Relaxed structures: BaPd2As2

The crystal structure of BaPd2As2 was changed from P4/mmm to C2/m or I4/mmm. The composition was held, and the atoms and the lattice relaxed within each structure's symmetry.

BaPd2As2 (P4/mmm), relaxed in PBEsol (VASP):
{"group": "P4/mmm", "cell": {"a": 4.328, "c": 5.65}, "sites": [["As", "2h", 0.5, 0.5, 0.2617], ["Ba", "1a", 0, 0, 0], ["Pd", "2e", 0, 0.5, 0.5]]}

BaPd2As2 (P4/mmm), relaxed in PBE (SIESTA):
{"group": "P4/mmm", "cell": {"a": 4.435, "c": 5.746}, "sites": [["As", "2h", 0.5, 0.5, 0.2603], ["Ba", "1a", 0, 0, 0], ["Pd", "2e", 0, 0.5, 0.5]]}

BaPd2As2 (I4/mmm), started as C2/m, relaxed in PBEsol (VASP):
{"group": "I4/mmm", "cell": {"a": 4.455, "c": 20.591}, "sites": [["As", "4d", 0, 0.5, 0.25], ["As", "4e", 0, 0, 0.4328], ["Ba", "4e", 0, 0, 0.1236], ["Pd", "4c", 0, 0.5, 0], ["Pd", "4e", 0, 0, 0.3076]]}

BaPd2As2 (I4/mmm), started as C2/m, relaxed in PBE (SIESTA):
{"group": "I4/mmm", "cell": {"a": 4.561, "c": 21.036}, "sites": [["As", "4d", 0, 0.5, 0.25], ["As", "4e", 0, 0, 0.0674], ["Ba", "4e", 0, 0, 0.3769], ["Pd", "4c", 0, 0.5, 0], ["Pd", "4e", 0, 0, 0.1928]]}

BaPd2As2 (I4/mmm), started as I4/mmm, relaxed in PBE (SIESTA):
{"group": "I4/mmm", "cell": {"a": 4.553, "c": 10.633}, "sites": [["As", "4e", 0, 0, 0.369], ["Ba", "2a", 0, 0, 0], ["Pd", "4d", 0, 0.5, 0.25]]}
